MnFeAl2F10 (C2/m)

This crystal was derived from MnFeGa2F10 (C2/m; itself made from FeAlF5 by substitution) by replacing Ga by Al.

The DFT code relaxed the cell in PBE, with the DFT code's soft PAW datasets, plane waves to 420 eV, Gaussian smearing of 0.02 eV. That geometry also served for the hybrid HSE06. A copy was also relaxed with the machine-learned potential SevenNet-l3i5.

Computing times, on virtual CPUs of a shared Intel Xeon (Granite Rapids) server
Method | k-points | One run
PBE | 7×7×3 | 63 s on 4 CPUs
r2SCAN+rVV10 | 7×7×3 | 1.9 min on 4 CPUs
HSE06 | 4×4×2 | 2.1 min on 6 CPUs
SevenNet-l3i5 | n/a | under 1 s on 1 CPU
One run is the wall time to compute the 14-atom cell from scratch, at fixed geometry with those k-points, plus any analysis of its bands, orbitals and charges, which differs between methods.

The formation energy's elemental references include antiferromagnetic fcc Mn. Bulk MnFeAl2F10 was computed with parallel spins. At its relaxed geometry under PBE, the lower of two antiparallel starts ends within 15 meV per magnetic atom, so the true order is left open.

The crystal is monoclinic, C2/m (No. 12), with a = 9.883 Å, b = 3.627 Å, c = 9.888 Å, β = 100.1°. Its sites are F 4i (0.106, 0, 0.602), 4i (0.604, 0, 0.108), 4i (0.133, 0, 0.867), 4i (0.372, 0, 0.628), 4i (0.246, 0, 0.252); Mn 2a (0, 0, 0); Fe 2d (0, 1/2, 1/2); Al 4i (0.250, 0, 0.747).

Property | Method and value
Band gap (eV) | PBE gives 0.65, HSE06 gives 4.59
Formation energy (eV/atom) | PBE gives −2.912
Spin moment per atom (μB) | PBE gives 0.64, HSE06 gives 0.64
Volume per atom (Å³) | PBE gives 12.46, SevenNet-l3i5 gives 12.49
Bulk modulus (GPa) | PBE gives 96, SevenNet-l3i5 gives 93
Shear modulus (GPa) | PBE gives 41, SevenNet-l3i5 gives 41

In PBE the valence edge is mainly Fe d; the conduction edge is mainly Fe d.

At 0 K, PBE finds no imaginary vibration at the zone centre.